Relaxed structures: Al4PAs2Sb

In Al4PAs2Sb, one Al atom in 16 was replaced by Zn, Ga or Sn. All runs used one cell of 32 atoms, in which the atoms and the lattice relaxed.

Al4PAs2Sb (I-42m), relaxed in r2SCAN+D3(BJ)-ATM:
{"group": "I-42m", "cell": {"a": 5.738, "c": 11.409}, "sites": [["Al", "8i", 0.2317, 0.2317, 0.8724], ["As", "4d", 0, 0.5, 0.25], ["P", "2a", 0, 0, 0], ["Sb", "2b", 0, 0, 0.5]]}

Zn substituting for Al in Al4PAs2Sb (I-42m), 1 in 16, relaxed in r2SCAN:
32
Lattice="5.7163 5.7163 0.014 -5.7547 5.7547 0 -0.0053 5.7494 11.5317" pbc="T T T"
Sb -2.894 8.616 0.035
P -0.041 11.469 0.021
Al 1.288 4.393 1.485
Al -1.362 7.042 1.485
Al 4.385 7.062 1.487
Al 1.307 10.14 1.487
As -0.015 2.854 2.894
As -2.9 5.74 2.894
As 2.839 5.726 2.891
As -0.029 8.594 2.891
Al -1.55 4.204 4.267
Zn -4.167 7.342 4.262
Al 1.517 7.271 4.307
Al -1.581 9.928 4.28
Sb -0.021 5.734 5.767
P -2.887 8.623 5.812
P 2.847 8.602 5.772
Sb -0.02 11.489 5.765
Al -1.54 7.297 7.241
Al 1.517 9.941 7.234
Al -4.212 9.969 7.241
Al -1.568 13.026 7.234
As -0.008 8.614 8.668
As -2.895 11.502 8.668
As 2.846 11.469 8.66
As -0.04 14.355 8.66
Al 1.326 7.081 10.082
Al 4.384 10.138 10.076
Al -1.351 10.158 10.061
Al 1.294 12.803 10.053
P -0.026 11.484 11.531
Sb 2.822 14.331 11.536

Zn substituting for Al in Al4PAs2Sb (I-42m), 1 in 16, relaxed in PBEsol:
32
Lattice="5.7124 5.7124 0.0126 -5.7356 5.7356 0 0.0009 5.7365 11.5035" pbc="T T T"
Sb -2.876 8.595 0.035
P -0.026 11.445 0.02
Al 1.287 4.388 1.485
Al -1.348 7.022 1.485
Al 4.387 7.051 1.486
Al 1.315 10.122 1.486
As -0.002 2.84 2.892
As -2.895 5.734 2.892
As 2.842 5.716 2.884
As -0.02 8.578 2.884
Al -1.544 4.192 4.257
Zn -4.151 7.32 4.267
Al 1.526 7.261 4.295
Al -1.565 9.906 4.285
Sb 0.004 11.476 5.733
Sb -0.013 5.722 5.751
P -2.878 8.593 5.784
P 2.853 8.588 5.756
Al -1.533 7.286 7.221
Al -4.185 9.938 7.221
Al 1.522 9.923 7.212
Al -1.548 12.993 7.212
As 0.003 8.596 8.644
As 2.854 11.448 8.632
As -2.876 11.475 8.644
As -0.023 14.325 8.632
Al -1.334 10.137 10.037
Al 1.305 12.776 10.025
Al 1.329 7.064 10.06
Al 4.388 10.124 10.05
P -0.011 11.46 11.501
Sb 2.834 14.305 11.504

Zn substituting for Al in Al4PAs2Sb (I-42m), 1 in 16, relaxed in r2SCAN+D3(BJ)-ATM:
32
Lattice="5.6935 5.6935 0.0143 -5.7327 5.7327 0 -0.0055 5.7272 11.4907" pbc="T T T"
Sb -2.883 8.583 0.036
P -0.041 11.424 0.021
Al 1.281 4.376 1.481
Al -1.357 7.014 1.481
Al 4.368 7.033 1.482
Al 1.3 10.1 1.482
As -0.014 2.842 2.885
As -2.891 5.718 2.885
As 2.828 5.703 2.881
As -0.03 8.56 2.881
Zn -4.151 7.315 4.247
Al -1.545 4.188 4.251
Al 1.511 7.244 4.291
Al -1.577 9.888 4.264
Sb -0.021 5.712 5.747
Sb -0.02 11.445 5.742
P -2.877 8.589 5.791
P 2.835 8.568 5.752
Al -1.535 7.269 7.216
Al -4.196 9.931 7.216
Al 1.51 9.902 7.208
Al -1.563 12.976 7.208
As -0.008 8.581 8.637
As 2.834 11.424 8.629
As -2.884 11.458 8.637
As -0.041 14.299 8.629
Al 1.321 7.053 10.046
Al -1.346 10.119 10.025
Al 4.366 10.099 10.04
Al 1.287 12.753 10.017
P -0.027 11.439 11.49
Sb 2.81 14.275 11.495

Ga substituting for Al in Al4PAs2Sb (I-42m), 1 in 16, relaxed in r2SCAN:
32
Lattice="5.7573 5.7573 0.0006 -5.7577 5.7577 0 0.0004 5.7581 11.4494" pbc="T T T"
Sb -2.876 2.882 0.003
P 0 5.758 0.003
Al 1.335 4.421 1.462
Al -1.337 7.093 1.462
Al 4.425 7.089 1.461
Al 1.331 10.183 1.461
As -0.001 2.876 2.862
As -2.882 5.757 2.862
As 2.878 5.758 2.862
As 0 8.636 2.862
Al -1.545 4.213 4.265
Ga -4.221 7.294 4.275
Al 1.545 7.302 4.265
Al -1.546 9.969 4.26
Sb 0 5.757 5.725
P -2.878 8.638 5.722
P 2.879 8.637 5.726
Sb -0.002 11.514 5.727
Al -1.546 7.304 7.182
Al -4.212 9.969 7.182
Al 1.549 9.973 7.186
Al -1.543 13.064 7.186
As 0 8.639 8.585
As -2.877 11.515 8.585
As 2.88 11.518 8.589
As 0.003 14.395 8.589
Al 1.335 7.093 9.986
Al -1.332 10.183 9.989
Al 4.424 10.182 9.989
Al 1.335 12.851 9.993
P 0.001 5.758 11.447
Sb 2.879 8.636 11.448

Ga substituting for Al in Al4PAs2Sb (I-42m), 1 in 16, relaxed in PBEsol:
32
Lattice="5.7503 5.7503 0.0003 -5.7504 5.7504 0 0.0003 5.7507 11.419" pbc="T T T"
Sb -2.871 2.879 0.004
P 0 5.75 0.004
Al 1.331 4.416 1.458
Al -1.334 7.082 1.458
Al 4.422 7.078 1.457
Al 1.328 10.172 1.457
As 0.001 2.87 2.856
As -2.88 5.751 2.856
As 2.874 5.75 2.854
As 0 8.625 2.854
Al -1.546 9.955 4.249
Al -1.544 4.206 4.253
Ga -4.215 7.286 4.264
Al 1.545 7.295 4.254
Sb 0 5.75 5.71
P -2.876 8.625 5.703
P 2.876 8.627 5.71
Sb -0.001 11.5 5.712
Al -1.547 7.297 7.162
Al -4.204 9.954 7.162
Al 1.549 9.958 7.167
Al -1.542 13.05 7.167
As -0.001 8.628 8.561
As -2.873 11.5 8.561
As 2.876 11.504 8.566
As 0.003 14.377 8.566
Al 1.331 7.082 9.959
Al -1.328 10.173 9.963
Al 4.42 10.171 9.962
Al 1.332 12.833 9.968
P 0.001 5.751 11.416
Sb 2.875 8.626 11.417

Ga substituting for Al in Al4PAs2Sb (I-42m), 1 in 16, relaxed in r2SCAN+D3(BJ)-ATM:
32
Lattice="5.7366 5.7366 0.0005 -5.7369 5.7369 0 0.0004 5.7373 11.4068" pbc="T T T"
Sb -2.865 2.872 0.003
P 0 5.737 0.003
Al 1.33 4.405 1.457
Al -1.332 7.067 1.457
Al 4.41 7.063 1.456
Al 1.326 10.146 1.456
As -0.001 2.865 2.852
As -2.871 5.736 2.852
As 2.868 5.737 2.851
As 0 8.604 2.851
Al -1.539 4.197 4.249
Al 1.539 7.276 4.249
Al -1.541 9.933 4.243
Ga -4.206 7.268 4.259
Sb 0 5.737 5.703
P -2.868 8.606 5.7
P 2.869 8.606 5.704
Sb -0.001 11.472 5.706
Al -1.541 7.278 7.155
Al -4.196 9.933 7.155
Al 1.543 9.936 7.16
Al -1.537 13.017 7.16
As -0.001 8.608 8.552
As -2.866 11.473 8.552
As 2.869 11.477 8.557
As 0.003 14.343 8.557
Al 1.33 7.067 9.948
Al -1.327 10.147 9.951
Al 4.408 10.145 9.951
Al 1.33 12.804 9.956
P 0.001 5.738 11.404
Sb 2.868 8.605 11.405

Sn substituting for Al in Al4PAs2Sb (I-42m), 1 in 16, relaxed in r2SCAN:
32
Lattice="5.775 5.775 0.0224 -5.8172 5.8172 0 0.0012 5.8184 11.4799" pbc="T T T"
P -0.048 11.586 0.043
Sb -2.933 8.702 0.06
Al 1.316 4.492 1.449
Al -1.325 7.133 1.449
Al 4.372 7.112 1.447
Al 1.294 10.189 1.447
As -0.174 3.022 2.769
As -2.795 5.643 2.769
As 2.865 5.785 2.896
As -0.032 8.683 2.896
Sn -4.22 7.414 4.174
Al -1.576 4.241 4.336
Al 1.53 7.347 4.287
Al -1.571 10.063 4.274
Sb -0.011 5.806 5.76
P 2.855 8.673 5.771
Sb -0.064 11.57 5.826
P -2.83 8.804 5.861
Al 1.555 10.03 7.242
Al -1.605 13.19 7.242
Al -1.527 7.371 7.252
Al -4.263 10.108 7.252
As 2.889 11.584 8.629
As -0.05 14.523 8.629
As 0.008 8.711 8.654
As -2.924 11.643 8.654
Al -1.356 10.278 10.018
Al 1.31 12.944 9.968
Al 1.345 7.162 10.058
Al 4.43 10.247 10.054
P -0.005 11.63 11.45
Sb 2.842 14.477 11.445

Sn substituting for Al in Al4PAs2Sb (I-42m), 1 in 16, relaxed in PBEsol:
32
Lattice="5.7652 5.7652 0.0208 -5.8105 5.8105 0 -0.0019 5.8086 11.4418" pbc="T T T"
P -0.049 11.572 0.042
Sb -2.932 8.689 0.062
Al 1.312 4.489 1.443
Al -1.322 7.122 1.443
Al 4.365 7.098 1.439
Al 1.287 10.175 1.439
As -0.178 3.021 2.76
As -2.789 5.632 2.76
As 2.861 5.776 2.886
As -0.035 8.671 2.886
Sn -4.22 7.401 4.15
Al -1.576 4.234 4.338
Al 1.527 7.337 4.268
Al -1.574 10.047 4.259
Sb -0.009 5.801 5.744
P 2.844 8.654 5.753
P -2.836 8.785 5.832
Sb -0.068 11.553 5.809
Al -1.532 7.363 7.225
Al 1.552 10.013 7.218
Al -4.258 10.089 7.225
Al -1.608 13.173 7.218
As 0.003 8.699 8.624
As -2.922 11.624 8.624
As 2.883 11.565 8.6
As -0.056 14.504 8.6
Al 1.302 12.923 9.928
Al 1.338 7.148 10.022
Al 4.422 10.232 10.024
Al -1.355 10.266 9.984
P -0.007 11.614 11.41
Sb 2.834 14.455 11.404

Sn substituting for Al in Al4PAs2Sb (I-42m), 1 in 16, relaxed in r2SCAN+D3(BJ)-ATM:
32
Lattice="5.7534 5.7534 0.0228 -5.7968 5.7968 0 0.0009 5.7977 11.4335" pbc="T T T"
P -0.049 11.545 0.043
Sb -2.924 8.67 0.061
Al 1.31 4.476 1.444
Al -1.321 7.107 1.444
Al 4.355 7.084 1.442
Al 1.287 10.152 1.442
As -0.176 3.012 2.758
As -2.785 5.621 2.758
As 2.854 5.763 2.885
As -0.034 8.651 2.885
Sn -4.202 7.391 4.152
Al -1.571 4.225 4.323
Al 1.524 7.32 4.268
Al -1.566 10.028 4.256
Sb -0.011 5.786 5.738
P 2.843 8.639 5.749
P -2.821 8.773 5.837
Sb -0.063 11.531 5.8
Al -1.522 7.345 7.223
Al 1.549 9.994 7.213
Al -4.249 10.071 7.223
Al -1.6 13.142 7.213
As 0.007 8.68 8.619
As 2.878 11.541 8.595
As -2.913 11.601 8.619
As -0.052 14.471 8.595
Al 1.303 12.897 9.926
Al 1.339 7.136 10.017
Al -1.352 10.241 9.977
Al 4.413 10.21 10.014
P -0.006 11.588 11.404
Sb 2.83 14.424 11.399
